Relaxed structures: InAlO3

In InAlO3, one Al atom in 8 was replaced by Si, Zn or Ge. All runs used one cell of 40 atoms, in which the atoms and the lattice relaxed.

Si substituting for Al in InAlO3 (R3c), 1 in 8, relaxed in PBE:
{"group": "R3", "cell": {"a": 10.414, "c": 13.44}, "sites": [["Al", "3a", 0, 0, 0.6486], ["Al", "9b", 0.1666, 0.3346, 0.4813], ["Al", "9b", 0.1669, 0.3376, 0.98], ["In", "3a", 0, 0, 0.3791], ["In", "3a", 0, 0, 0.8703], ["In", "9b", 0.1661, 0.8304, 0.2048], ["In", "9b", 0.1667, 0.3339, 0.7038], ["O", "9b", 0.0282, 0.8689, 0.0835], ["O", "9b", 0.0358, 0.1717, 0.5746], ["O", "9b", 0.0365, 0.6705, 0.5782], ["O", "9b", 0.0367, 0.3638, 0.0743], ["O", "9b", 0.1348, 0.6738, 0.076], ["O", "9b", 0.1349, 0.4655, 0.5759], ["O", "9b", 0.1529, 0.0245, 0.2418], ["O", "9b", 0.1618, 0.132, 0.7423], ["Si", "3a", 0, 0, 0.1528]]}

Ge substituting for Al in InAlO3 (R3c), 1 in 8, relaxed in PBE:
{"group": "R3", "cell": {"a": 10.458, "c": 13.535}, "sites": [["Al", "3a", 0, 0, 0.6487], ["Al", "9b", 0.1664, 0.3343, 0.9814], ["Al", "9b", 0.1668, 0.3347, 0.4813], ["Ge", "3a", 0, 0, 0.1507], ["In", "3a", 0, 0, 0.3768], ["In", "3a", 0, 0, 0.8692], ["In", "9b", 0.0032, 0.5005, 0.3687], ["In", "9b", 0.1675, 0.829, 0.2043], ["O", "9b", 0.0301, 0.8601, 0.0793], ["O", "9b", 0.0351, 0.6706, 0.5773], ["O", "9b", 0.0354, 0.362, 0.0765], ["O", "9b", 0.0363, 0.1715, 0.5754], ["O", "9b", 0.1363, 0.6725, 0.0765], ["O", "9b", 0.1371, 0.4661, 0.577], ["O", "9b", 0.1582, 0.0233, 0.245], ["O", "9b", 0.1618, 0.131, 0.7424]]}
